Relaxed structures: MgZnTe2

In MgZnTe2, a fraction x of the Zn atoms was replaced by Cd. Every composition used one cell of 16 atoms with 4 of these sites, and the atoms and the lattice relaxed.

MgZnTe2 (Fdd2), relaxed in HSE06 (VASP):
{"group": "Fdd2", "cell": {"a": 8.937, "b": 8.939, "c": 12.539}, "sites": [["Mg", "8a", 0, 0, 0.2499], ["Te", "16b", 0.0082, 0.2582, 0.125], ["Zn", "8a", 0, 0, 0.7501]]}

MgZnTe2 (Fdd2), relaxed in PBEsol (VASP):
{"group": "Fdd2", "cell": {"a": 8.887, "b": 8.889, "c": 12.398}, "sites": [["Mg", "8a", 0, 0, 0.25], ["Te", "16b", 0.0101, 0.2601, 0.125], ["Zn", "8a", 0, 0, 0.75]]}

MgZnTe2 (Fdd2), relaxed in r2SCAN (VASP):
{"group": "Fdd2", "cell": {"a": 8.921, "b": 8.928, "c": 12.494}, "sites": [["Mg", "8a", 0, 0, 0.2501], ["Te", "16b", 0.0091, 0.2588, 0.125], ["Zn", "8a", 0, 0, 0.7498]]}

Mg4Zn3CdTe8 (C2), relaxed in PBEsol (VASP):
{"group": "C2", "cell": {"a": 8.944, "b": 12.55, "c": 8.948, "beta": 90.01}, "sites": [["Cd", "2a", 0, 0.0008, 0], ["Mg", "2a", 0, 0.499, 0], ["Mg", "2b", 0, 0.0013, 0.5], ["Mg", "4c", 0.2485, 0.2498, 0.2537], ["Te", "4c", 0.0091, 0.8701, 0.2526], ["Te", "4c", 0.011, 0.3747, 0.7395], ["Te", "4c", 0.2402, 0.6228, 0.4903], ["Te", "4c", 0.2482, 0.6325, 0.0107], ["Zn", "2b", 0, 0.499, 0.5], ["Zn", "4c", 0.2498, 0.75, 0.2552]]}

Mg4Zn3CdTe8 (C2), relaxed in r2SCAN (VASP):
{"group": "C2", "cell": {"a": 8.987, "b": 12.634, "c": 8.988, "beta": 90.0}, "sites": [["Cd", "2a", 0, 0.0006, 0], ["Mg", "2a", 0, 0.4995, 0], ["Mg", "2b", 0, 0.001, 0.5], ["Mg", "4c", 0.2489, 0.2501, 0.2533], ["Te", "4c", 0.0084, 0.87, 0.254], ["Te", "4c", 0.0099, 0.3748, 0.7407], ["Te", "4c", 0.2415, 0.6228, 0.492], ["Te", "4c", 0.2473, 0.6327, 0.01], ["Zn", "2b", 0, 0.4989, 0.5], ["Zn", "4c", 0.2499, 0.7495, 0.2562]]}

Mg2ZnCdTe4 (I-4), relaxed in HSE06 (VASP):
{"group": "I-4", "cell": {"a": 6.405, "c": 12.809}, "sites": [["Cd", "2d", 0, 0.5, 0.75], ["Mg", "2b", 0, 0, 0.5], ["Mg", "2c", 0, 0.5, 0.25], ["Te", "8g", 0.2383, 0.2451, 0.12], ["Zn", "2a", 0, 0, 0]]}

Mg2ZnCdTe4 (started in I-4), relaxed in PBEsol (VASP):
{"group": "C2", "cell": {"a": 9.002, "b": 12.698, "c": 6.367, "beta": 134.99}, "sites": [["Cd", "2b", 0, 0.25, 0.5], ["Mg", "2a", 0, 0, 0], ["Mg", "2b", 0, 0.7501, 0.5], ["Te", "4c", 0.2377, 0.6198, 0.4796], ["Te", "4c", 0.2418, 0.3802, 0.004], ["Zn", "2a", 0, 0.5, 0]]}

Mg4ZnCd3Te8 (C2), relaxed in PBEsol (VASP):
{"group": "C2", "cell": {"a": 9.067, "b": 12.827, "c": 9.072, "beta": 90.0}, "sites": [["Cd", "2a", 0, 0.499, 0], ["Cd", "4c", 0.2497, 0.25, 0.7447], ["Mg", "2a", 0, 0.0009, 0], ["Mg", "2b", 0, 0.4988, 0.5], ["Mg", "4c", 0.2489, 0.2502, 0.2543], ["Te", "4c", 0.0014, 0.1202, 0.2605], ["Te", "4c", 0.0027, 0.6246, 0.7476], ["Te", "4c", 0.2399, 0.8824, 0.5023], ["Te", "4c", 0.2481, 0.8726, 0.9984], ["Zn", "2b", 0, 0.0013, 0.5]]}

Mg4ZnCd3Te8 (C2), relaxed in r2SCAN (VASP):
{"group": "C2", "cell": {"a": 9.121, "b": 12.914, "c": 9.126, "beta": 90.0}, "sites": [["Cd", "2a", 0, 0.5008, 0], ["Cd", "4c", 0.2492, 0.75, 0.2551], ["Mg", "2a", 0, 0.9994, 0], ["Mg", "2b", 0, 0.5007, 0.5], ["Mg", "4c", 0.2491, 0.7498, 0.7456], ["Te", "4c", 0.0031, 0.88, 0.7407], ["Te", "4c", 0.0038, 0.3752, 0.2537], ["Te", "4c", 0.2414, 0.1176, 0.4964], ["Te", "4c", 0.247, 0.1273, 0.0031], ["Zn", "2b", 0, 0.9991, 0.5]]}

MgCdTe2 (Fdd2), relaxed in HSE06 (VASP):
{"group": "Fdd2", "cell": {"a": 9.198, "b": 9.198, "c": 13.039}, "sites": [["Cd", "8a", 0, 0, 0.75], ["Mg", "8a", 0, 0, 0.25], ["Te", "16b", 0.0033, 0.2534, 0.625]]}

MgCdTe2 (Fdd2), relaxed in PBEsol (VASP):
{"group": "Fdd2", "cell": {"a": 9.136, "b": 9.141, "c": 12.948}, "sites": [["Cd", "8a", 0, 0, 0.75], ["Mg", "8a", 0, 0, 0.2499], ["Te", "16b", 0.002, 0.2519, 0.625]]}

MgCdTe2 (Fdd2), relaxed in r2SCAN (VASP):
{"group": "Fdd2", "cell": {"a": 9.196, "b": 9.199, "c": 13.033}, "sites": [["Cd", "8a", 0, 0, 0.7501], ["Mg", "8a", 0, 0, 0.2499], ["Te", "16b", 0.0034, 0.2533, 0.625]]}
